Magnetic moments of LiFe3Co2O8 (R3m)

The starting structure is that of LiRh3Fe2O8 (R3m), with Fe replaced by Co, and Rh replaced by Fe.

Method
VASP relaxed the atoms and the lattice in PBE+U, with PBE PAW potentials (Li_sv, O, Fe_pv, Co), a 520 eV cutoff, Gaussian smearing of 0.05 eV, U = 5.3 eV on Fe d, U = 3.32 eV on Co d and 5×5×5 k-points along the computed cell's own vectors. r2SCAN was run once at that geometry, with no U, from the same starting spins. The spins are collinear and spin–orbit coupling is left out, so no moment has an orbital part. An atom's moment is the part within a sphere round it, so the atoms' moments needn't add up to the cell's. In a test, such moments on V to Ni lay typically 0.2 to 0.4 μB from measured ordered moments. In a test, a search of spin orders like the one below ended with antiparallel spins for three in four known antiferromagnets, and with parallel ones for seven in eight ferromagnets.

Computing times, on virtual CPUs of a shared Intel Xeon server
Method | k-points | Work | Runs | Total CPU time
PBE+U (VASP) | 5×5×5 | 1 cell of 14 atoms, relaxed | 18 | 3.7 h
r2SCAN (VASP) | 5×5×5 | 1 cell of 14 atoms, fixed geometry | 1 | 21 min
A total includes any relaxation, mostly from another method's geometry, and further runs for band edges, spin states, other properties or references, whose cells and meshes can differ.

In a metal, r2SCAN tends to overstate moments. The PBE+U formation energy is against the pure elements, each relaxed by the same method but with no U on Fe or Co. It includes the fitted corrections of Wang et al. (2021) that the Materials Project uses: −0.687 eV for each O, −2.256 eV for each Fe and −1.638 eV for each Co. In a test on known compounds, such values lay typically 0.05 eV per atom from measured enthalpies, and over 0.18 in one case of ten. It doesn't show whether the crystal is stable against other compounds.

Results
Net spin moment of the 14-atom cell: PBE+U gives 11.00 μB, r2SCAN gives 11.00 μB
Formation energy: PBE+U gives −1.617 eV/atom
Volume: PBE+U gives 10.43 Å³ per atom

In PBE+U the state given has antiparallel spins that don't cancel, and no gap or one of under 0.1 eV. Its spins started with sizes of 5 μB on Fe and 4 μB on some of the Co. The crystal was first relaxed from a start with parallel spins, and two other patterns of signs were then tried at that geometry. The lower lay 56 meV per atom of Co or Fe below the first state, so it was relaxed in its turn and is the one given. The first had parallel spins, with a net moment of 17.00 μB for this cell. An order that wasn't tried may lie lower. The relaxation kept the symmetry of the atoms and their starting spins. Any distortions of under 0.02 Å were then averaged out.

Structure
The crystal is trigonal (R3m). Its 14-atom cell in POSCAR format:
LiFe3Co2O8
1.0
2.9686 1.7139 4.7836
-2.9686 1.7139 4.7836
0 -3.4279 4.7836
Li O Fe Co
1 8 3 2
Direct
0.2519 0.2519 0.2519
0.3852 0.3852 0.3852
0.3934 0.3934 0.8393
0.8393 0.3934 0.3934
0.3934 0.8393 0.3934
0.8652 0.8652 0.8652
0.8607 0.8607 0.4035
0.4035 0.8607 0.8607
0.8607 0.4035 0.8607
0.6224 0.6224 0.1308
0.1308 0.6224 0.6224
0.6224 0.1308 0.6224
0.6227 0.6227 0.6227
0.9985 0.9985 0.9985

Spin moments in μB, in the same order of atoms:
PBE+U: 0.01 0.22 0.17 0.17 0.17 0.03 0.05 0.05 0.05 4.22 4.22 4.22 −0.08 −2.74
r2SCAN: 0.00 0.34 0.26 0.26 0.26 0.06 0.06 0.06 0.06 4.01 4.01 4.01 −0.04 −2.70